Relaxed structures: AgAlS2

Biaxial strain was applied to AgAlS2 in the (11-20) plane. Positive strain is tensile. The atoms and the rest of the lattice relaxed, so that the only stress is the imposed one.

AgAlS2 (P3m1), relaxed in WC (SIESTA):
{"group": "P3m1", "cell": {"a": 3.505, "c": 6.797}, "sites": [["Ag", "1a", 0, 0, 0.0009], ["Al", "1b", "1/3", "2/3", 0.4631], ["S", "1a", 0, 0, 0.6462], ["S", "1c", "2/3", "1/3", 0.2548]]}

AgAlS2 (P3m1), -0.8% biaxial strain in the (11-20) plane, relaxed in HSE06 (VASP):
{"group": "Cm", "cell": {"a": 6.043, "b": 3.539, "c": 6.799, "beta": 90.0}, "sites": [["Ag", "2a", 0.0065, 0, 0.999], ["Al", "2a", 0.3321, 0, 0.463], ["S", "2a", 0.1635, 0.5, 0.2596], ["S", "2a", 0.498, 0.5, 0.6434]]}

AgAlS2 (P3m1), -0.8% biaxial strain in the (11-20) plane, relaxed in PBEsol (Quantum ESPRESSO):
{"group": "Cm", "cell": {"a": 6.006, "b": 3.52, "c": 6.703, "beta": 90.0}, "sites": [["Ag", "2a", 0.0047, 0, 0.0015], ["Al", "2a", 0.3325, 0, 0.4629], ["S", "2a", 0.1647, 0.5, 0.2538], ["S", "2a", 0.4981, 0.5, 0.6468]]}

AgAlS2 (P3m1), -0.8% biaxial strain in the (11-20) plane, relaxed in r2SCAN (VASP):
{"group": "Cm", "cell": {"a": 6.036, "b": 3.535, "c": 6.794, "beta": 90.0}, "sites": [["Ag", "2a", 0.006, 0, 0.9985], ["Al", "2a", 0.3322, 0, 0.4633], ["S", "2a", 0.1638, 0.5, 0.2587], ["S", "2a", 0.498, 0.5, 0.6445]]}

AgAlS2 (P3m1), -0.8% biaxial strain in the (11-20) plane, relaxed in SOGGA (VASP):
{"group": "Cm", "cell": {"a": 5.974, "b": 3.501, "c": 6.679, "beta": 90.0}, "sites": [["Ag", "2a", 0.0045, 0, 0.0019], ["Al", "2a", 0.3324, 0, 0.4626], ["S", "2a", 0.1651, 0.5, 0.2528], ["S", "2a", 0.498, 0.5, 0.6477]]}

AgAlS2 (P3m1), -0.8% biaxial strain in the (11-20) plane, relaxed in WC (SIESTA):
{"group": "Cm", "cell": {"a": 6.022, "b": 3.529, "c": 6.743, "beta": 90.0}, "sites": [["Ag", "2a", 0.0048, 0, 0.0016], ["Al", "2a", 0.3324, 0, 0.463], ["S", "2a", 0.1649, 0.5, 0.254], ["S", "2a", 0.4979, 0.5, 0.6463]]}

AgAlS2 (P3m1), -1.6% biaxial strain in the (11-20) plane, relaxed in HSE06 (VASP):
{"group": "Cm", "cell": {"a": 5.994, "b": 3.564, "c": 6.744, "beta": 90.0}, "sites": [["Ag", "2a", 0.0124, 0, 0.9998], ["Al", "2a", 0.3309, 0, 0.4629], ["S", "2a", 0.1609, 0.5, 0.2587], ["S", "2a", 0.4958, 0.5, 0.6436]]}

AgAlS2 (P3m1), -1.6% biaxial strain in the (11-20) plane, relaxed in PBEsol (Quantum ESPRESSO):
{"group": "Cm", "cell": {"a": 5.957, "b": 3.547, "c": 6.649, "beta": 90.0}, "sites": [["Ag", "2a", 0.0097, 0, 0.0023], ["Al", "2a", 0.3315, 0, 0.4629], ["S", "2a", 0.1629, 0.5, 0.253], ["S", "2a", 0.4959, 0.5, 0.6469]]}

AgAlS2 (P3m1), -1.6% biaxial strain in the (11-20) plane, relaxed in r2SCAN (VASP):
{"group": "Cm", "cell": {"a": 5.987, "b": 3.559, "c": 6.739, "beta": 90.0}, "sites": [["Ag", "2a", 0.0109, 0, 0.9994], ["Al", "2a", 0.3312, 0, 0.4632], ["S", "2a", 0.1618, 0.5, 0.2577], ["S", "2a", 0.4961, 0.5, 0.6446]]}

AgAlS2 (P3m1), -1.6% biaxial strain in the (11-20) plane, relaxed in SOGGA (VASP):
{"group": "Cm", "cell": {"a": 5.926, "b": 3.529, "c": 6.625, "beta": 90.0}, "sites": [["Ag", "2a", 0.0099, 0, 0.0027], ["Al", "2a", 0.3312, 0, 0.4625], ["S", "2a", 0.1634, 0.5, 0.252], ["S", "2a", 0.4955, 0.5, 0.6478]]}

AgAlS2 (P3m1), -1.6% biaxial strain in the (11-20) plane, relaxed in WC (SIESTA):
{"group": "Cm", "cell": {"a": 5.973, "b": 3.556, "c": 6.688, "beta": 90.0}, "sites": [["Ag", "2a", 0.0098, 0, 0.0024], ["Al", "2a", 0.3313, 0, 0.4629], ["S", "2a", 0.1633, 0.5, 0.2533], ["S", "2a", 0.4955, 0.5, 0.6464]]}

AgAlS2 (P3m1), -2.4% biaxial strain in the (11-20) plane, relaxed in HSE06 (VASP):
{"group": "Cm", "cell": {"a": 5.945, "b": 3.591, "c": 6.689, "beta": 90.0}, "sites": [["Ag", "2a", 0.0184, 0, 0.0005], ["Al", "2a", 0.3295, 0, 0.4629], ["S", "2a", 0.1586, 0.5, 0.2578], ["S", "2a", 0.4934, 0.5, 0.6438]]}

AgAlS2 (P3m1), -2.4% biaxial strain in the (11-20) plane, relaxed in PBEsol (Quantum ESPRESSO):
{"group": "Cm", "cell": {"a": 5.909, "b": 3.577, "c": 6.595, "beta": 90.0}, "sites": [["Ag", "2a", 0.0153, 0, 0.0031], ["Al", "2a", 0.3302, 0, 0.4628], ["S", "2a", 0.1611, 0.5, 0.2522], ["S", "2a", 0.4933, 0.5, 0.6469]]}

AgAlS2 (P3m1), -2.4% biaxial strain in the (11-20) plane, relaxed in r2SCAN (VASP):
{"group": "Cm", "cell": {"a": 5.938, "b": 3.586, "c": 6.684, "beta": 90.0}, "sites": [["Ag", "2a", 0.0179, 0, 0], ["Al", "2a", 0.3296, 0, 0.4632], ["S", "2a", 0.1591, 0.5, 0.2569], ["S", "2a", 0.4934, 0.5, 0.6449]]}

AgAlS2 (P3m1), -2.4% biaxial strain in the (11-20) plane, relaxed in SOGGA (VASP):
{"group": "Cm", "cell": {"a": 5.878, "b": 3.56, "c": 6.571, "beta": 90.0}, "sites": [["Ag", "2a", 0.0159, 0, 0.0035], ["Al", "2a", 0.3298, 0, 0.4625], ["S", "2a", 0.1618, 0.5, 0.2513], ["S", "2a", 0.4925, 0.5, 0.6478]]}

AgAlS2 (P3m1), -2.4% biaxial strain in the (11-20) plane, relaxed in WC (SIESTA):
{"group": "Cm", "cell": {"a": 5.925, "b": 3.585, "c": 6.634, "beta": 90.0}, "sites": [["Ag", "2a", 0.0151, 0, 0.0032], ["Al", "2a", 0.3301, 0, 0.4628], ["S", "2a", 0.1619, 0.5, 0.2525], ["S", "2a", 0.4929, 0.5, 0.6464]]}

AgAlS2 (P3m1), -2.4% biaxial strain in the (11-20) plane, other dimensions held, relaxed in HSE06 (VASP):
{"group": "Cm", "cell": {"a": 5.945, "b": 3.517, "c": 6.689, "beta": 90.0}, "sites": [["Ag", "2a", 0.0093, 0, 0], ["Al", "2a", 0.3314, 0, 0.4628], ["S", "2a", 0.163, 0.5, 0.2576], ["S", "2a", 0.4963, 0.5, 0.6446]]}

AgAlS2 (P3m1), -2.4% biaxial strain in the (11-20) plane, other dimensions held, relaxed in PBEsol (Quantum ESPRESSO):
{"group": "Cm", "cell": {"a": 5.909, "b": 3.495, "c": 6.595, "beta": 90.0}, "sites": [["Ag", "2a", 0.0078, 0, 0.0023], ["Al", "2a", 0.3316, 0, 0.4626], ["S", "2a", 0.1643, 0.5, 0.2523], ["S", "2a", 0.4963, 0.5, 0.6478]]}

AgAlS2 (P3m1), -2.4% biaxial strain in the (11-20) plane, other dimensions held, relaxed in r2SCAN (VASP):
{"group": "Cm", "cell": {"a": 5.938, "b": 3.513, "c": 6.684, "beta": 90.0}, "sites": [["Ag", "2a", 0.0084, 0, 0.9995], ["Al", "2a", 0.3316, 0, 0.4631], ["S", "2a", 0.1635, 0.5, 0.2568], ["S", "2a", 0.4965, 0.5, 0.6456]]}

AgAlS2 (P3m1), -2.4% biaxial strain in the (11-20) plane, other dimensions held, relaxed in SOGGA (VASP):
{"group": "Cm", "cell": {"a": 5.878, "b": 3.477, "c": 6.571, "beta": 90.0}, "sites": [["Ag", "2a", 0.0081, 0, 0.0026], ["Al", "2a", 0.3314, 0, 0.4623], ["S", "2a", 0.1646, 0.5, 0.2514], ["S", "2a", 0.4959, 0.5, 0.6487]]}

AgAlS2 (P3m1), -2.4% biaxial strain in the (11-20) plane, other dimensions held, relaxed in WC (SIESTA):
{"group": "Cm", "cell": {"a": 5.925, "b": 3.505, "c": 6.634, "beta": 90.0}, "sites": [["Ag", "2a", 0.0078, 0, 0.0024], ["Al", "2a", 0.3316, 0, 0.4627], ["S", "2a", 0.1646, 0.5, 0.2526], ["S", "2a", 0.496, 0.5, 0.6473]]}
